Relaxed structures: SbSeI

The amount of Mg in SbSeI was varied, by putting it in place of one Sb atom in cells of 24 and 12 atoms. In each cell the atoms and the lattice relaxed.

Mg substituting for Sb in SbSeI (Pnma), 12.5% Mg, relaxed in PBE+D3(BJ) (GPAW):
24
Lattice="0 -8.0966 0 8.6922 0 -0.1748 -0.2145 4.0483 10.4263" pbc="T T T"
Se 7.227 -5.06 0.339
Se 7.203 -1.012 0.312
Sb 1.046 -5.06 1.357
Sb 1.01 -1.012 1.376
I 4.27 -7.008 1.788
I 4.27 -3.113 1.788
I 8.402 -3.026 3.224
I 8.402 1.002 3.224
Mg 5.031 -5.06 3.799
Sb 5.438 -1.012 3.843
Se 2.843 -1.012 4.517
Se 2.559 -5.06 4.678
Se 5.734 -3.137 5.569
Se 5.734 1.113 5.569
Sb 3.249 -3.051 6.383
Sb 3.249 1.027 6.383
I 0.069 -1.012 6.99
I 0.002 -5.06 7.073
I 4.322 -1.012 8.603
I 4.254 3.036 8.583
Sb 7.45 -3.028 8.874
Sb 7.45 1.004 8.874
Se 1.259 -3.028 9.935
Se 1.259 1.004 9.935

Mg substituting for Sb in SbSeI (Pnma), 25% Mg, relaxed in PBE+D3(BJ) (GPAW):
12
Lattice="0 -3.9835 0 -8.9851 0 0.505 0.6391 0 -10.3108" pbc="T T T"
Se -0.932 -0.996 -9.906
Sb -7.527 -0.996 -8.303
I -3.835 -2.988 -8.206
I 0.037 -2.988 -6.862
Mg -3.226 -0.996 -6.219
Se -5.808 -0.996 -5.478
Se -2.578 -2.988 -4.545
Sb -5.038 -2.988 -3.784
I -8.419 -0.996 -2.807
Sb -0.904 -2.988 -1.456
I -4.375 -0.996 -1.469
Se -7.471 -2.988 0.198
